Relaxed structures: MoSi2C3

In MoSi2C3, one C atom in 24 (next to 3 Mo and 1 Si) was replaced by N or P. All runs used one cell of 48 atoms, in which the atoms and the lattice relaxed.

N substituting for C (next to 3 Mo and 1 Si) in MoSi2C3 (P63mc), 1 in 24, relaxed in r2SCAN:
{"group": "P3m1", "cell": {"a": 6.18, "c": 16.155}, "sites": [["C", "1a", 0, 0, 0.7913], ["C", "1b", "1/3", "2/3", 0.2915], ["C", "1b", "1/3", "2/3", 0.9463], ["C", "1c", "2/3", "1/3", 0.1358], ["C", "1c", "2/3", "1/3", 0.6364], ["C", "3d", 0.0001, 0.5001, 0.7913], ["C", "3d", 0.1666, 0.3331, 0.6354], ["C", "3d", 0.1667, 0.3333, 0.1359], ["C", "3d", 0.3331, 0.1666, 0.9463], ["C", "3d", 0.3335, 0.1667, 0.2917], ["C", "3d", 0.5019, 0.0039, 0.447], ["Mo", "1c", "2/3", "1/3", 0.004], ["Mo", "1c", "2/3", "1/3", 0.5059], ["Mo", "3d", 0.1629, 0.3257, 0.5033], ["Mo", "3d", 0.1668, 0.3336, 0.0042], ["N", "1a", 0, 0, 0.4366], ["Si", "1a", 0, 0, 0.3266], ["Si", "1a", 0, 0, 0.6711], ["Si", "1b", "1/3", "2/3", 0.1724], ["Si", "1b", "1/3", "2/3", 0.8283], ["Si", "3d", 0.0003, 0.5001, 0.3291], ["Si", "3d", 0.0013, 0.5006, 0.6719], ["Si", "3d", 0.3328, 0.1664, 0.8282], ["Si", "3d", 0.3337, 0.1669, 0.1721]]}

N substituting for C (next to 3 Mo and 1 Si) in MoSi2C3 (P63mc), 1 in 24, relaxed in PBEsol:
{"group": "P3m1", "cell": {"a": 6.161, "c": 16.125}, "sites": [["C", "1a", 0, 0, 0.7912], ["C", "1b", "1/3", "2/3", 0.2913], ["C", "1b", "1/3", "2/3", 0.9466], ["C", "1c", "2/3", "1/3", 0.1354], ["C", "1c", "2/3", "1/3", 0.6355], ["C", "3d", 0.0001, 0.5001, 0.7911], ["C", "3d", 0.1665, 0.333, 0.6347], ["C", "3d", 0.1666, 0.3333, 0.1353], ["C", "3d", 0.3333, 0.1667, 0.9465], ["C", "3d", 0.3333, 0.1667, 0.2917], ["C", "3d", 0.5011, 0.0022, 0.4471], ["Mo", "1c", "2/3", "1/3", 0.0046], ["Mo", "1c", "2/3", "1/3", 0.5058], ["Mo", "3d", 0.163, 0.3261, 0.5038], ["Mo", "3d", 0.1666, 0.3332, 0.0048], ["N", "1a", 0, 0, 0.4382], ["Si", "1a", 0, 0, 0.3271], ["Si", "1a", 0, 0, 0.6713], ["Si", "1b", "1/3", "2/3", 0.1721], ["Si", "1b", "1/3", "2/3", 0.8284], ["Si", "3d", 0.0004, 0.5002, 0.3291], ["Si", "3d", 0.0012, 0.5006, 0.6717], ["Si", "3d", 0.3331, 0.1665, 0.8283], ["Si", "3d", 0.3336, 0.1668, 0.172]]}

P substituting for C (next to 3 Mo and 1 Si) in MoSi2C3 (P63mc), 1 in 24, relaxed in r2SCAN:
{"group": "P3m1", "cell": {"a": 6.219, "c": 16.345}, "sites": [["C", "1a", 0, 0, 0.7936], ["C", "1b", "1/3", "2/3", 0.2891], ["C", "1b", "1/3", "2/3", 0.9462], ["C", "1c", "2/3", "1/3", 0.1315], ["C", "1c", "2/3", "1/3", 0.6374], ["C", "3d", 0.1666, 0.3332, 0.6424], ["C", "3d", 0.167, 0.334, 0.133], ["C", "3d", 0.3323, 0.1662, 0.9468], ["C", "3d", 0.3364, 0.1682, 0.2857], ["C", "3d", 0.5006, 0.0012, 0.7937], ["C", "3d", 0.507, 0.014, 0.4414], ["Mo", "1c", "2/3", "1/3", 0.0023], ["Mo", "1c", "2/3", "1/3", 0.4987], ["Mo", "3d", 0.1672, 0.3343, 0.003], ["Mo", "3d", 0.1951, 0.3902, 0.5148], ["P", "1a", 0, 0, 0.4495], ["Si", "1a", 0, 0, 0.3149], ["Si", "1a", 0, 0, 0.6753], ["Si", "1b", "1/3", "2/3", 0.1705], ["Si", "1b", "1/3", "2/3", 0.8288], ["Si", "3d", 0.3334, 0.1667, 0.8297], ["Si", "3d", 0.3349, 0.1675, 0.1682], ["Si", "3d", 0.5008, 0.0015, 0.3255], ["Si", "3d", 0.5018, 0.0035, 0.6748]]}

P substituting for C (next to 3 Mo and 1 Si) in MoSi2C3 (P63mc), 1 in 24, relaxed in PBEsol:
{"group": "P3m1", "cell": {"a": 6.195, "c": 16.315}, "sites": [["C", "1a", 0, 0, 0.7935], ["C", "1b", "1/3", "2/3", 0.2898], ["C", "1b", "1/3", "2/3", 0.946], ["C", "1c", "2/3", "1/3", 0.1307], ["C", "1c", "2/3", "1/3", 0.637], ["C", "3d", 0.1664, 0.3329, 0.6414], ["C", "3d", 0.1672, 0.3343, 0.1328], ["C", "3d", 0.3319, 0.166, 0.9469], ["C", "3d", 0.3376, 0.1688, 0.2856], ["C", "3d", 0.5006, 0.0012, 0.7933], ["C", "3d", 0.5074, 0.0148, 0.4428], ["Mo", "1c", "2/3", "1/3", 0.0027], ["Mo", "1c", "2/3", "1/3", 0.5031], ["Mo", "3d", 0.1675, 0.335, 0.0037], ["Mo", "3d", 0.1918, 0.3837, 0.514], ["P", "1a", 0, 0, 0.4472], ["Si", "1a", 0, 0, 0.3128], ["Si", "1a", 0, 0, 0.6751], ["Si", "1b", "1/3", "2/3", 0.171], ["Si", "1b", "1/3", "2/3", 0.8287], ["Si", "3d", 0.3333, 0.1667, 0.8297], ["Si", "3d", 0.3353, 0.1676, 0.1679], ["Si", "3d", 0.5008, 0.0016, 0.3265], ["Si", "3d", 0.5013, 0.0027, 0.6744]]}
